CrMnO3 (Pna21)

The starting structure is that of CdTiO3 (Pna21), with Ti replaced by Cr, and Cd replaced by Mn.

VASP relaxed the atoms and the lattice in PBE+U, with PBE PAW potentials (O, Cr_pv, Mn_pv), a 520 eV cutoff, Gaussian smearing of 0.05 eV, U = 3.7 eV on Cr d, U = 3.9 eV on Mn d and 4×4×3 k-points along the computed cell's own vectors. r2SCAN was run once at that geometry, with no U, from the same starting spins. Its potential for Cr has the 3p shell in the core. The spins are collinear and spin–orbit coupling is left out, so no moment has an orbital part. An atom's moment is the part within a sphere round it, so the atoms' moments needn't add up to the cell's. In a test, such moments on V to Ni lay typically 0.2 to 0.4 μB from measured ordered moments. In a test, a search of spin orders like the one below ended with antiparallel spins for three in four known antiferromagnets, and with parallel ones for seven in eight ferromagnets.

Computing times, on virtual CPUs of a shared Intel Xeon server
Method | k-points | Work | Runs | Total CPU time
PBE+U (VASP) | 4×4×3 | 1 cell of 20 atoms, relaxed | 4 | 53 min
r2SCAN (VASP) | 4×4×3 | 1 cell of 20 atoms, fixed geometry | 1 | 29 min
A total includes any relaxation, mostly from another method's geometry, and further runs for band edges, spin states, other properties or references, whose cells and meshes can differ.

The PBE+U formation energy is against the pure elements, each relaxed by the same method but with no U on Cr or Mn. It includes the fitted corrections of Wang et al. (2021) that the Materials Project uses: −0.687 eV for each O, −1.999 eV for each Cr and −1.668 eV for each Mn. In a test on known compounds, such values lay typically 0.05 eV per atom from measured enthalpies, and over 0.18 in one case of ten. It doesn't show whether the crystal is stable against other compounds.

The crystal is orthorhombic (Pna21). Its 20-atom cell in POSCAR format:
CrMnO3
1.0
5.2768 0 0
0 5.2403 0
0 0 7.3579
O Cr Mn
12 4 4
Direct
0.2274 0.8094 0.9074
0.7726 0.1906 0.4074
0.7274 0.6906 0.9074
0.2726 0.3094 0.4074
0.1185 0.8558 0.5487
0.8815 0.1442 0.0487
0.6185 0.6442 0.5487
0.3815 0.3558 0.0487
0.3934 0.8746 0.2461
0.6066 0.1254 0.7461
0.8934 0.6254 0.2461
0.1066 0.3746 0.7461
0.9784 0.503 0.5034
0.0216 0.497 0.0034
0.4784 0.997 0.5034
0.5216 0.003 0.0034
0.4612 0.5054 0.7894
0.5388 0.4946 0.2894
0.9612 0.9946 0.7894
0.0388 0.0054 0.2894

Spin moments in μB, in the same order of atoms:
PBE+U: −0.08 −0.08 −0.08 −0.08 −0.10 −0.10 −0.10 −0.10 −0.06 −0.06 −0.06 −0.06 2.99 2.99 2.99 2.99 4.04 4.04 4.04 4.04
r2SCAN: −0.02 −0.02 −0.02 −0.02 −0.04 −0.04 −0.04 −0.04 −0.01 −0.01 −0.01 −0.01 2.93 2.93 2.93 2.93 3.92 3.92 3.92 3.92

Net spin moment of the 20-atom cell: PBE+U gives 28.00 μB, r2SCAN gives 28.00 μB
Formation energy: PBE+U gives −2.118 eV/atom
Volume: PBE+U gives 10.17 Å³ per atom

In PBE+U the state given has parallel spins, and a gap at the computed k-points. Its spins started with sizes of 4 μB on Cr and 5 μB on Mn. The crystal was first relaxed from a start with parallel spins, and two other patterns of signs were then tried at that geometry. The first state is the one given. The nearest other had antiparallel spins that don't cancel, with a net moment of 4.00 μB for this cell, and lay 27 meV per atom of Cr or Mn above it. An order that wasn't tried may lie lower. The relaxation kept the symmetry of the atoms and their starting spins. Any distortions of under 0.02 Å were then averaged out.